Relaxed structures: Si3N4

In Si3N4, one Si atom in 12 was replaced by Ge, Sn or Ce. All runs used one cell of 28 atoms, in which the atoms and the lattice relaxed.

Sn substituting for Si in Si3N4 (P63/m), 1 in 12, relaxed in PBE (VASP):
28
Lattice="0 0 -5.9408 -3.8555 -6.738 0 -7.7343 0.0135 0" pbc="T T T"
N -5.358 -0.084 -5.366
Si -6.326 -5.556 -5.205
Si -9.353 -5.118 -5.239
N -7.727 -4.498 -5.224
N -4.886 -4.53 -5.194
Si -7.543 -2.763 -5.221
N -1.372 -1.986 -5.229
N -6.323 -6.544 -3.713
N -10.164 -4.785 -3.713
Si -4.023 -4.086 -3.713
N -3.663 -2.403 -3.713
N -6.831 -2.34 -3.713
Si -2.155 -1.567 -3.713
Sn -5.215 -1.151 -3.713
Si -6.326 -5.556 -2.221
Si -9.353 -5.118 -2.187
N -7.727 -4.498 -2.202
N -4.886 -4.53 -2.232
Si -7.543 -2.763 -2.205
N -1.372 -1.986 -2.197
N -5.358 -0.084 -2.06
N -6.281 -6.519 -0.743
N -10.199 -4.569 -0.743
Si -4.101 -3.958 -0.743
N -6.685 -2.263 -0.743
N -3.907 -2.201 -0.743
Si -2.262 -1.535 -0.743
Si -5.317 -1.152 -0.743

Ce substituting for Si in Si3N4 (P63/m), 1 in 12, relaxed in PBE (VASP):
28
Lattice="0 0 -5.9903 -3.8105 -6.7504 0 -7.7894 0.0971 0" pbc="T T T"
N -5.418 0.014 -5.47
Si -6.353 -5.514 -5.252
Si -9.39 -5.062 -5.308
N -7.756 -4.446 -5.279
Si -7.589 -2.698 -5.267
N -1.325 -1.918 -5.303
N -4.881 -4.513 -5.229
N -6.364 -6.547 -3.744
N -10.192 -4.854 -3.744
Si -3.957 -4.159 -3.744
N -3.472 -2.53 -3.744
N -6.944 -2.296 -3.744
Si -2.064 -1.567 -3.744
Ce -5.089 -1.137 -3.744
N -4.881 -4.513 -2.259
Si -6.353 -5.514 -2.236
Si -9.39 -5.062 -2.179
N -7.756 -4.446 -2.208
Si -7.589 -2.698 -2.221
N -1.325 -1.918 -2.185
N -5.418 0.014 -2.018
N -6.289 -6.476 -0.749
N -10.247 -4.44 -0.749
Si -4.102 -3.927 -0.749
N -6.705 -2.232 -0.749
N -3.929 -2.143 -0.749
Si -2.253 -1.477 -0.749
Si -5.367 -1.087 -0.749
